Relaxed structures: Sc5Sb4S

In Sc5Sb4S, every Sb atom was replaced by P, As, Ta or Bi. Each began in the structure of Sc5Sb4S, and the atoms and the lattice relaxed within its symmetry.

Sc5Sb4S (I4/mmm), relaxed in PBEsol:
{"group": "I4/mmm", "cell": {"a": 4.032, "c": 28.326}, "sites": [["S", "2b", 0, 0, 0.5], ["Sb", "4e", 0, 0, 0.0995], ["Sb", "4e", 0, 0, 0.3046], ["Sc", "2a", 0, 0, 0], ["Sc", "4e", 0, 0, 0.2021], ["Sc", "4e", 0, 0, 0.4098]]}

Sc5Sb4S (I4/mmm), relaxed in HSEsol:
{"group": "I4/mmm", "cell": {"a": 4.036, "c": 28.341}, "sites": [["S", "2b", 0, 0, 0.5], ["Sb", "4e", 0, 0, 0.0989], ["Sb", "4e", 0, 0, 0.304], ["Sc", "2a", 0, 0, 0], ["Sc", "4e", 0, 0, 0.2015], ["Sc", "4e", 0, 0, 0.4092]]}

Sc5Sb4S (I4/mmm), relaxed in HSE06:
{"group": "I4/mmm", "cell": {"a": 4.075, "c": 28.601}, "sites": [["S", "2b", 0, 0, 0.5], ["Sb", "4e", 0, 0, 0.0987], ["Sb", "4e", 0, 0, 0.304], ["Sc", "2a", 0, 0, 0], ["Sc", "4e", 0, 0, 0.2015], ["Sc", "4e", 0, 0, 0.4092]]}

Sc5P4S (I4/mmm), relaxed in PBEsol:
{"group": "I4/mmm", "cell": {"a": 3.699, "c": 26.141}, "sites": [["P", "4e", 0, 0, 0.0988], ["P", "4e", 0, 0, 0.3002], ["S", "2b", 0, 0, 0.5], ["Sc", "2a", 0, 0, 0], ["Sc", "4e", 0, 0, 0.2002], ["Sc", "4e", 0, 0, 0.3991]]}

Sc5P4S (I4/mmm), relaxed in HSE06:
{"group": "I4/mmm", "cell": {"a": 3.735, "c": 26.403}, "sites": [["P", "4e", 0, 0, 0.0984], ["P", "4e", 0, 0, 0.3002], ["S", "2b", 0, 0, 0.5], ["Sc", "2a", 0, 0, 0], ["Sc", "4e", 0, 0, 0.2002], ["Sc", "4e", 0, 0, 0.3984]]}

Sc5As4S (I4/mmm), relaxed in PBEsol:
{"group": "I4/mmm", "cell": {"a": 3.794, "c": 26.772}, "sites": [["As", "4e", 0, 0, 0.0987], ["As", "4e", 0, 0, 0.301], ["S", "2b", 0, 0, 0.5], ["Sc", "2a", 0, 0, 0], ["Sc", "4e", 0, 0, 0.2001], ["Sc", "4e", 0, 0, 0.4017]]}

Sc5As4S (I4/mmm), relaxed in HSE06:
{"group": "I4/mmm", "cell": {"a": 3.832, "c": 27.04}, "sites": [["As", "4e", 0, 0, 0.0983], ["As", "4e", 0, 0, 0.3009], ["S", "2b", 0, 0, 0.5], ["Sc", "2a", 0, 0, 0], ["Sc", "4e", 0, 0, 0.2002], ["Sc", "4e", 0, 0, 0.4009]]}

Sc5Ta4S (I4/mmm), relaxed in PBEsol:
{"group": "I4/mmm", "cell": {"a": 3.478, "c": 33.486}, "sites": [["S", "2b", 0, 0, 0.5], ["Sc", "2a", 0, 0, 0], ["Sc", "4e", 0, 0, 0.2165], ["Sc", "4e", 0, 0, 0.4244], ["Ta", "4e", 0, 0, 0.1273], ["Ta", "4e", 0, 0, 0.335]]}

Sc5Ta4S (I4/mmm), relaxed in HSE06:
{"group": "I4/mmm", "cell": {"a": 3.544, "c": 33.621}, "sites": [["S", "2b", 0, 0, 0.5], ["Sc", "2a", 0, 0, 0], ["Sc", "4e", 0, 0, 0.2163], ["Sc", "4e", 0, 0, 0.4243], ["Ta", "4e", 0, 0, 0.1281], ["Ta", "4e", 0, 0, 0.3363]]}

Sc5Bi4S (I4/mmm), unstable to distortion according to a learned potential, relaxed in PBEsol:
{"group": "I4/mmm", "cell": {"a": 4.11, "c": 28.949}, "sites": [["Bi", "4e", 0, 0, 0.1], ["Bi", "4e", 0, 0, 0.306], ["S", "2b", 0, 0, 0.5], ["Sc", "2a", 0, 0, 0], ["Sc", "4e", 0, 0, 0.2034], ["Sc", "4e", 0, 0, 0.413]]}

Sc5Bi4S (I4/mmm), unstable to distortion according to a learned potential, relaxed in HSEsol:
{"group": "I4/mmm", "cell": {"a": 4.111, "c": 28.908}, "sites": [["Bi", "4e", 0, 0, 0.0993], ["Bi", "4e", 0, 0, 0.3052], ["S", "2b", 0, 0, 0.5], ["Sc", "2a", 0, 0, 0], ["Sc", "4e", 0, 0, 0.2024], ["Sc", "4e", 0, 0, 0.4122]]}

Sc5Bi4S (I4/mmm), unstable to distortion according to a learned potential, relaxed in HSE06:
{"group": "I4/mmm", "cell": {"a": 4.151, "c": 29.187}, "sites": [["Bi", "4e", 0, 0, 0.0991], ["Bi", "4e", 0, 0, 0.3052], ["S", "2b", 0, 0, 0.5], ["Sc", "2a", 0, 0, 0], ["Sc", "4e", 0, 0, 0.2025], ["Sc", "4e", 0, 0, 0.4124]]}

Sc5Bi4S (I4/mmm), held on the lattice of Sc5Sb4S, relaxed in r2SCAN:
{"group": "I4/mmm", "cell": {"a": 4.087, "c": 28.699}, "sites": [["Bi", "4e", 0, 0, 0.0996], ["Bi", "4e", 0, 0, 0.3051], ["S", "2b", 0, 0, 0.5], ["Sc", "2a", 0, 0, 0], ["Sc", "4e", 0, 0, 0.2026], ["Sc", "4e", 0, 0, 0.4116]]}

Sc5Bi4S (I4/mmm), held on the lattice of Sc5Sb4S, relaxed in PBEsol:
{"group": "I4/mmm", "cell": {"a": 4.032, "c": 28.326}, "sites": [["Bi", "4e", 0, 0, 0.1008], ["Bi", "4e", 0, 0, 0.3066], ["S", "2b", 0, 0, 0.5], ["Sc", "2a", 0, 0, 0], ["Sc", "4e", 0, 0, 0.2041], ["Sc", "4e", 0, 0, 0.4126]]}

Sc5Bi4S (I4/mmm), held on the lattice of Sc5Sb4S, relaxed in HSE06:
{"group": "I4/mmm", "cell": {"a": 4.075, "c": 28.601}, "sites": [["Bi", "4e", 0, 0, 0.0998], ["Bi", "4e", 0, 0, 0.3056], ["S", "2b", 0, 0, 0.5], ["Sc", "2a", 0, 0, 0], ["Sc", "4e", 0, 0, 0.203], ["Sc", "4e", 0, 0, 0.412]]}
